Relaxed structures: SrNiAl2

In SrNiAl2, one Al atom in 16 was replaced by Ga or Pb. All runs used one cell of 32 atoms, in which the atoms and the lattice relaxed.

SrNiAl2 (R-3m), relaxed in PBEsol:
{"group": "R-3m", "cell": {"a": 4.17, "c": 17.037}, "sites": [["Al", "6c", 0, 0, 0.1964], ["Ni", "3b", 0, 0, 0.5], ["Sr", "3a", 0, 0, 0]]}

SrNiAl2 (R-3m), relaxed in HSE06:
{"group": "R-3m", "cell": {"a": 4.2, "c": 17.309}, "sites": [["Al", "6c", 0, 0, 0.1942], ["Ni", "3b", 0, 0, 0.5], ["Sr", "3a", 0, 0, 0]]}

SrNiAl2 (R-3m), relaxed in HISS:
{"group": "R-3m", "cell": {"a": 4.193, "c": 17.297}, "sites": [["Al", "6c", 0, 0, 0.1932], ["Ni", "3b", 0, 0, 0.5], ["Sr", "3a", 0, 0, 0]]}

Ga substituting for Al in SrNiAl2 (R-3m), 1 in 16, relaxed in r2SCAN:
{"group": "R3m", "cell": {"a": 8.379, "c": 34.509}, "sites": [["Al", "3a", 0, 0, 0.4027], ["Al", "3a", 0, 0, 0.5975], ["Al", "3a", 0, 0, 0.9024], ["Al", "9b", 0.0002, 0.5001, 0.5973], ["Al", "9b", 0.1667, 0.3334, 0.2359], ["Al", "9b", 0.1668, 0.3336, 0.4307], ["Al", "9b", 0.168, 0.336, 0.7361], ["Ga", "3a", 0, 0, 0.0988], ["Ni", "3a", 0, 0, 0.25], ["Ni", "3a", 0, 0, 0.7508], ["Ni", "9b", 0.1667, 0.3334, 0.5833], ["Ni", "9b", 0.1676, 0.3352, 0.0828], ["Sr", "3a", 0, 0, 0.0003], ["Sr", "3a", 0, 0, 0.5001], ["Sr", "9b", 0.1667, 0.3334, 0.3334], ["Sr", "9b", 0.1681, 0.3363, 0.833]]}

Ga substituting for Al in SrNiAl2 (R-3m), 1 in 16, relaxed in PBEsol:
{"group": "R3m", "cell": {"a": 8.334, "c": 34.021}, "sites": [["Al", "3a", 0, 0, 0.0985], ["Al", "3a", 0, 0, 0.4017], ["Al", "3a", 0, 0, 0.5981], ["Al", "9b", 0.0001, 0.5001, 0.0982], ["Al", "9b", 0.0003, 0.5001, 0.9018], ["Al", "9b", 0.0024, 0.5012, 0.5981], ["Al", "9b", 0.1668, 0.3335, 0.7352], ["Ga", "3a", 0, 0, 0.9009], ["Ni", "3a", 0, 0, 0.2496], ["Ni", "3a", 0, 0, 0.7501], ["Ni", "9b", 0.0001, 0.5, 0.75], ["Ni", "9b", 0.0014, 0.5007, 0.2501], ["Sr", "3a", 0, 0, 0.5], ["Sr", "3a", 0, 0, 0.9999], ["Sr", "9b", 0.0003, 0.5001, 0.9999], ["Sr", "9b", 0.003, 0.5015, 0.5003]]}

Ga substituting for Al in SrNiAl2 (R-3m), 1 in 16, relaxed in HSE06:
{"group": "R3m", "cell": {"a": 8.396, "c": 34.571}, "sites": [["Al", "3a", 0, 0, 0.0972], ["Al", "3a", 0, 0, 0.4028], ["Al", "3a", 0, 0, 0.5971], ["Al", "9b", 0.0001, 0.5, 0.0971], ["Al", "9b", 0.0001, 0.5001, 0.903], ["Al", "9b", 0.0024, 0.5012, 0.597], ["Al", "9b", 0.1667, 0.3335, 0.7363], ["Ga", "3a", 0, 0, 0.9016], ["Ni", "3a", 0, 0, 0.2487], ["Ni", "3a", 0, 0, 0.7499], ["Ni", "9b", 0, 0.5, 0.75], ["Ni", "9b", 0.0023, 0.5012, 0.2508], ["Sr", "3a", 0, 0, 0.4999], ["Sr", "3a", 0, 0, 0.9997], ["Sr", "9b", 0.0001, 0.5, 0.9999], ["Sr", "9b", 0.0021, 0.501, 0.5003]]}

Ga substituting for Al in SrNiAl2 (R-3m), 1 in 16, relaxed in HISS:
{"group": "R3m", "cell": {"a": 8.38, "c": 34.549}, "sites": [["Al", "3a", 0, 0, 0.0966], ["Al", "3a", 0, 0, 0.4032], ["Al", "3a", 0, 0, 0.5966], ["Al", "9b", 0.0001, 0.5, 0.0966], ["Al", "9b", 0.0001, 0.5001, 0.9035], ["Al", "9b", 0.0028, 0.5014, 0.5964], ["Al", "9b", 0.1667, 0.3334, 0.7368], ["Ga", "3a", 0, 0, 0.9022], ["Ni", "3a", 0, 0, 0.2484], ["Ni", "3a", 0, 0, 0.7498], ["Ni", "9b", 0.0001, 0.5, 0.75], ["Ni", "9b", 0.0023, 0.5012, 0.251], ["Sr", "3a", 0, 0, 0.4998], ["Sr", "3a", 0, 0, 0.9996], ["Sr", "9b", 0.0001, 0.5001, 0.9999], ["Sr", "9b", 0.0021, 0.5011, 0.5003]]}

Pb substituting for Al in SrNiAl2 (R-3m), 1 in 16, relaxed in r2SCAN:
{"group": "R3m", "cell": {"a": 8.41, "c": 34.832}, "sites": [["Al", "3a", 0, 0, 0.4015], ["Al", "3a", 0, 0, 0.5973], ["Al", "3a", 0, 0, 0.9051], ["Al", "9b", 0.0001, 0.5001, 0.5973], ["Al", "9b", 0.0009, 0.5004, 0.9029], ["Al", "9b", 0.0017, 0.5009, 0.0961], ["Al", "9b", 0.0042, 0.5021, 0.4011], ["Ni", "3a", 0, 0, 0.2546], ["Ni", "3a", 0, 0, 0.7572], ["Ni", "9b", 0.0001, 0.5001, 0.2493], ["Ni", "9b", 0.1709, 0.3419, 0.0764], ["Pb", "3a", 0, 0, 0.1099], ["Sr", "3a", 0, 0, 0.0037], ["Sr", "3a", 0, 0, 0.5003], ["Sr", "9b", 0.0024, 0.5012, 0.9994], ["Sr", "9b", 0.0131, 0.5066, 0.501]]}

Pb substituting for Al in SrNiAl2 (R-3m), 1 in 16, relaxed in PBEsol:
{"group": "R3m", "cell": {"a": 8.361, "c": 34.347}, "sites": [["Al", "3a", 0, 0, 0.4], ["Al", "3a", 0, 0, 0.598], ["Al", "3a", 0, 0, 0.9043], ["Al", "9b", 0.0002, 0.5001, 0.5983], ["Al", "9b", 0.0013, 0.5006, 0.902], ["Al", "9b", 0.0027, 0.5014, 0.097], ["Al", "9b", 0.0047, 0.5023, 0.4004], ["Ni", "3a", 0, 0, 0.254], ["Ni", "3a", 0, 0, 0.7568], ["Ni", "9b", 0.0002, 0.5001, 0.2496], ["Ni", "9b", 0.1705, 0.341, 0.0767], ["Pb", "3a", 0, 0, 0.1104], ["Sr", "3a", 0, 0, 0.0032], ["Sr", "3a", 0, 0, 0.5002], ["Sr", "9b", 0.0018, 0.5009, 0.9993], ["Sr", "9b", 0.0145, 0.5072, 0.5012]]}

Pb substituting for Al in SrNiAl2 (R-3m), 1 in 16, relaxed in HSE06:
{"group": "R3m", "cell": {"a": 8.423, "c": 34.92}, "sites": [["Al", "3a", 0, 0, 0.4021], ["Al", "3a", 0, 0, 0.5975], ["Al", "3a", 0, 0, 0.9056], ["Al", "9b", 0.0002, 0.5001, 0.5969], ["Al", "9b", 0.0007, 0.5003, 0.9034], ["Al", "9b", 0.0017, 0.5009, 0.0958], ["Al", "9b", 0.0045, 0.5022, 0.4012], ["Ni", "3a", 0, 0, 0.2551], ["Ni", "3a", 0, 0, 0.7593], ["Ni", "9b", 0, 0.5, 0.2492], ["Ni", "9b", 0.1712, 0.3424, 0.0754], ["Pb", "3a", 0, 0, 0.1092], ["Sr", "3a", 0, 0, 0.0041], ["Sr", "3a", 0, 0, 0.5006], ["Sr", "9b", 0.0023, 0.5011, 0.9994], ["Sr", "9b", 0.0124, 0.5062, 0.5009]]}

Pb substituting for Al in SrNiAl2 (R-3m), 1 in 16, relaxed in HISS:
{"group": "R3m", "cell": {"a": 8.41, "c": 34.891}, "sites": [["Al", "3a", 0, 0, 0.403], ["Al", "3a", 0, 0, 0.597], ["Al", "3a", 0, 0, 0.9061], ["Al", "9b", 0.0003, 0.5002, 0.5963], ["Al", "9b", 0.0008, 0.5004, 0.904], ["Al", "9b", 0.0012, 0.5006, 0.0952], ["Al", "9b", 0.0039, 0.5019, 0.4016], ["Ni", "3a", 0, 0, 0.2558], ["Ni", "3a", 0, 0, 0.76], ["Ni", "9b", 0, 0.5, 0.2489], ["Ni", "9b", 0.1713, 0.3425, 0.0752], ["Pb", "3a", 0, 0, 0.1089], ["Sr", "3a", 0, 0, 0.0045], ["Sr", "3a", 0, 0, 0.5008], ["Sr", "9b", 0.0027, 0.5013, 0.9994], ["Sr", "9b", 0.0121, 0.5061, 0.5007]]}
